Relaxed structures: Zr2Fe

One point defect at a time was put into Zr2Fe: Fe vacancy; Fe interstitial. The perfect cell has 24 atoms. Its lattice was held, and the atoms relaxed.

A neutral Fe interstitial in Zr2Fe (I4/mcm), 24-atom cell, relaxed in r2SCAN (VASP):
{"group": "I-4m2", "cell": {"a": 8.802, "c": 11.499}, "sites": [["Fe", "2a", 0, 0, 0], ["Fe", "8g", 0.2445, 0.2445, 0], ["Fe", "8h", 0.2454, 0.2546, 0.25], ["Zr", "8i", 0, 0.1824, 0.3768], ["Zr", "8i", 0, 0.1906, 0.8532], ["Zr", "8i", 0, 0.3125, 0.1211], ["Zr", "8i", 0, 0.3195, 0.6171]]}
